Relaxed structures: CsCaSbBr6

The amount of As in CsCaSbBr6 was varied, by putting it in place of one Sb atom in cells of 54 and 36 atoms. In each cell the atoms and the lattice relaxed.

CsCaSbBr6 (P312), relaxed in r2SCAN+D3(BJ)-ATM (our DFT code):
{"group": "P312", "cell": {"a": 7.376, "c": 7.913}, "sites": [["Br", "6l", 0.3755, 0.0072, 0.708], ["Ca", "1d", "1/3", "2/3", 0.5], ["Cs", "1a", 0, 0, 0], ["Sb", "1f", "2/3", "1/3", 0.5]]}

CsCaSbBr6 (P312), relaxed in LDA (CP2K) (doubtful: it relaxed to a cell whose proportions differ from the given one's by over 8%):
{"group": "P312", "cell": {"a": 7.379, "c": 7.124}, "sites": [["Br", "6l", 0.3975, 0.0038, 0.7369], ["Ca", "1d", "1/3", "2/3", 0.5], ["Cs", "1a", 0, 0, 0], ["Sb", "1f", "2/3", "1/3", 0.5]]}

As substituting for Sb in CsCaSbBr6 (P312), 16.7% As, relaxed in HSE06 (our DFT code):
{"group": "R32", "cell": {"a": 12.853, "c": 48.527}, "sites": [["As", "3a", 0, 0, 0], ["Br", "18f", 0.0764, 0.8726, 0.2989], ["Br", "18f", 0.085, 0.8807, 0.7998], ["Br", "18f", 0.0851, 0.88, 0.1326], ["Br", "18f", 0.0863, 0.8813, 0.4663], ["Br", "18f", 0.0864, 0.8924, 0.9681], ["Br", "18f", 0.0876, 0.8824, 0.6334], ["Ca", "9d", 0, 0.6735, 0], ["Ca", "9e", 0, 0.6673, 0.5], ["Cs", "18f", 0.0015, 0.3365, 0.4161], ["Sb", "3b", 0, 0, 0.5], ["Sb", "6c", 0, 0, 0.1663], ["Sb", "6c", 0, 0, 0.3328]]}

As substituting for Sb in CsCaSbBr6 (P312), 16.7% As, relaxed in PBEsol (our DFT code):
{"group": "R32", "cell": {"a": 12.65, "c": 47.686}, "sites": [["As", "3b", 0, 0, 0.5], ["Br", "18f", 0.0772, 0.8717, 0.7983], ["Br", "18f", 0.0862, 0.8798, 0.2992], ["Br", "18f", 0.0869, 0.8797, 0.6321], ["Br", "18f", 0.088, 0.8809, 0.9657], ["Br", "18f", 0.0882, 0.8922, 0.4676], ["Br", "18f", 0.0885, 0.8815, 0.1328], ["Ca", "9d", 0, 0.6674, 0], ["Ca", "9e", 0, 0.6735, 0.5], ["Cs", "18f", 0.0017, 0.3367, 0.9161], ["Sb", "3a", 0, 0, 0], ["Sb", "6c", 0, 0, 0.1671], ["Sb", "6c", 0, 0, 0.3337]]}

As substituting for Sb in CsCaSbBr6 (P312), 16.7% As, relaxed in r2SCAN (our DFT code):
{"group": "R32", "cell": {"a": 12.762, "c": 48.532}, "sites": [["As", "3b", 0, 0, 0.5], ["Br", "18f", 0.0779, 0.8722, 0.7987], ["Br", "18f", 0.0871, 0.8811, 0.2999], ["Br", "18f", 0.0873, 0.88, 0.6324], ["Br", "18f", 0.0885, 0.8925, 0.4679], ["Br", "18f", 0.0892, 0.882, 0.9662], ["Br", "18f", 0.0905, 0.8833, 0.1334], ["Ca", "9d", 0, 0.6676, 0], ["Ca", "9e", 0, 0.6735, 0.5], ["Cs", "18f", 0.0019, 0.3375, 0.9161], ["Sb", "3a", 0, 0, 0], ["Sb", "6c", 0, 0, 0.1672], ["Sb", "6c", 0, 0, 0.3339]]}

As substituting for Sb in CsCaSbBr6 (P312), 16.7% As, relaxed in LDA (CP2K) (doubtful: it relaxed to a cell whose proportions differ from the given one's by over 8%):
{"group": "R32", "cell": {"a": 12.715, "c": 42.967}, "sites": [["As", "3b", 0, 0, 0.5], ["Br", "18f", 0.0565, 0.8597, 0.7929], ["Br", "18f", 0.0702, 0.871, 0.2948], ["Br", "18f", 0.0716, 0.8714, 0.9607], ["Br", "18f", 0.0726, 0.8716, 0.1278], ["Br", "18f", 0.0739, 0.871, 0.6268], ["Br", "18f", 0.0787, 0.887, 0.4635], ["Ca", "9d", 0, 0.6676, 0], ["Ca", "9e", 0, 0.6747, 0.5], ["Cs", "18f", 0.0015, 0.3286, 0.7508], ["Sb", "3a", 0, 0, 0], ["Sb", "6c", 0, 0, 0.1673], ["Sb", "6c", 0, 0, 0.3346]]}

As substituting for Sb in CsCaSbBr6 (P312), 25% As, relaxed in HSE06 (our DFT code):
36
Lattice="3.704 -6.4134 -8.0855 -7.4062 0.001 -8.0855 7.4014 12.8197 0.0027" pbc="T T T"
Br -2.151 -4.136 -13.687
Br 1.416 2.333 -13.745
As 0.003 -4.277 -12.128
Ca -3.618 -2.187 -12.128
Sb 3.708 2.13 -12.127
Ca -0.014 4.279 -12.127
Br 2.151 -4.15 -10.574
Br -1.197 -2.483 -10.568
Br 6.425 6.601 -10.592
Br -4.577 -0.012 -10.452
Br 2.77 0.058 -10.462
Br -1.451 2.39 -10.453
Br 5.999 2.402 -10.499
Br 2.386 4.013 -10.508
Br -0.975 6.504 -10.526
Br 2.278 8.743 -10.511
Cs 3.72 -6.362 -8.087
Cs -0.038 -0.041 -8.083
Cs 3.727 6.433 -8.066
Br 1.426 -2.445 -5.719
Br 4.672 0.061 -5.657
Br 0.913 6.423 -5.669
Br 8.309 6.467 -5.715
Br 5.158 8.895 -5.742
Br 1.33 10.392 -5.705
Br -2.737 0.212 -5.597
Br 1.396 2.307 -5.644
Br -2.509 3.955 -5.576
Br 4.985 3.997 -5.641
Sb 7.414 8.578 -4.074
Ca 3.7 10.766 -4.055
Sb 3.679 2.109 -4.008
Ca -0.073 4.231 -4.027
Br 6.101 10.456 -2.438
Br 2.276 3.904 -2.34
Cs 3.693 6.374 -0.016

As substituting for Sb in CsCaSbBr6 (P312), 25% As, relaxed in PBEsol (our DFT code):
36
Lattice="3.6449 -6.3115 -7.9443 -7.2884 0.0008 -7.9443 7.2869 12.6213 0.0001" pbc="T T T"
Br -2.14 -4.083 -13.47
Br 1.373 2.293 -13.535
As 0.004 -4.209 -11.916
Ca -3.562 -2.151 -11.916
Sb 3.652 2.099 -11.916
Ca -0.01 4.213 -11.916
Br 2.144 -4.09 -10.368
Br -1.178 -2.416 -10.363
Br 6.308 6.49 -10.38
Br 2.712 0.042 -10.255
Br 5.925 2.364 -10.285
Br 2.344 3.975 -10.298
Br -0.967 6.387 -10.311
Br 2.267 8.611 -10.294
Br -4.517 -0.026 -10.243
Br -1.407 2.348 -10.247
Cs 3.66 -6.256 -7.946
Cs -0.041 -0.041 -7.943
Cs 3.672 6.335 -7.927
Br 5.057 8.754 -5.665
Br 1.408 -2.387 -5.646
Br 4.608 0.041 -5.595
Br 1.353 2.27 -5.581
Br 4.918 3.953 -5.577
Br 0.914 6.309 -5.604
Br 8.195 6.354 -5.641
Br 1.318 10.252 -5.634
Br -2.675 0.189 -5.521
Br -2.468 3.914 -5.508
Ca -0.072 4.168 -3.964
Sb 7.299 8.447 -4
Ca 3.641 10.599 -3.98
Sb 3.621 2.077 -3.944
Br 5.997 10.315 -2.363
Br 2.235 3.865 -2.279
Cs 3.637 6.274 -0.017

As substituting for Sb in CsCaSbBr6 (P312), 25% As, relaxed in r2SCAN (our DFT code):
36
Lattice="3.6787 -6.3703 -8.084 -7.3562 0.0007 -8.084 7.3479 12.7269 0.0064" pbc="T T T"
Br -2.157 -4.117 -13.696
Br 1.377 2.29 -13.74
As 0 -4.249 -12.125
Ca -3.594 -2.173 -12.125
Sb 3.68 2.111 -12.122
Ca -0.016 4.246 -12.122
Br 2.155 -4.138 -10.561
Br -1.192 -2.446 -10.554
Br 6.349 6.533 -10.584
Br 5.981 2.362 -10.493
Br 2.374 4.017 -10.504
Br -1.001 6.451 -10.526
Br 2.281 8.651 -10.509
Br -4.565 -0.034 -10.434
Br 2.725 0.045 -10.449
Br -1.423 2.363 -10.434
Cs 3.695 -6.305 -8.086
Cs -0.05 -0.049 -8.081
Cs -3.686 6.322 -8.098
Cs 3.707 6.384 -8.062
Br 5.104 8.828 -5.758
Br 1.424 -2.403 -5.733
Br 4.673 0.053 -5.651
Br 0.934 6.364 -5.667
Br 8.267 6.405 -5.726
Br 1.313 10.342 -5.711
Br -2.697 0.201 -5.605
Br 1.361 2.263 -5.637
Br -2.494 3.96 -5.575
Br 4.938 3.995 -5.634
Sb 7.362 8.517 -4.078
Ca 3.672 10.686 -4.056
Sb 3.651 2.09 -3.997
Ca -0.072 4.201 -4.02
Br 6.066 10.414 -2.439
Br 2.253 3.89 -2.318

As substituting for Sb in CsCaSbBr6 (P312), 25% As, relaxed in r2SCAN+D3(BJ)-ATM (our DFT code):
36
Lattice="3.6576 -6.332 -7.9928 -7.3125 0.0016 -7.9928 7.2967 12.6382 0.012" pbc="T T T"
Br -2.146 -4.088 -13.568
Br 1.352 2.25 -13.59
As -0.004 -4.222 -11.988
Ca -3.57 -2.163 -11.988
Sb 3.657 2.09 -11.982
Ca -0.021 4.214 -11.982
Br 6.28 6.474 -10.457
Br 2.137 -4.126 -10.417
Br -1.191 -2.434 -10.407
Br 5.955 2.336 -10.357
Br 2.365 4.006 -10.373
Br -1.014 6.411 -10.397
Br 2.265 8.568 -10.38
Br -4.533 -0.053 -10.279
Br 2.709 0.04 -10.294
Br -1.415 2.354 -10.277
Cs 3.675 -6.259 -7.993
Cs -0.058 -0.057 -7.99
Cs -3.667 6.274 -8.008
Cs 3.684 6.339 -7.962
Br 1.433 -2.385 -5.704
Br 8.204 6.349 -5.694
Br 5.072 8.785 -5.736
Br 1.3 10.268 -5.677
Br 4.663 0.055 -5.591
Br -2.674 0.208 -5.566
Br 1.337 2.223 -5.569
Br 4.892 3.974 -5.574
Br 0.935 6.309 -5.614
Br -2.485 3.958 -5.513
Ca -0.075 4.168 -3.96
Sb 7.314 8.46 -4.044
Ca 3.646 10.614 -4.018
Sb 3.624 2.069 -3.934
Br 6.037 10.363 -2.409
Br 2.221 3.847 -2.242
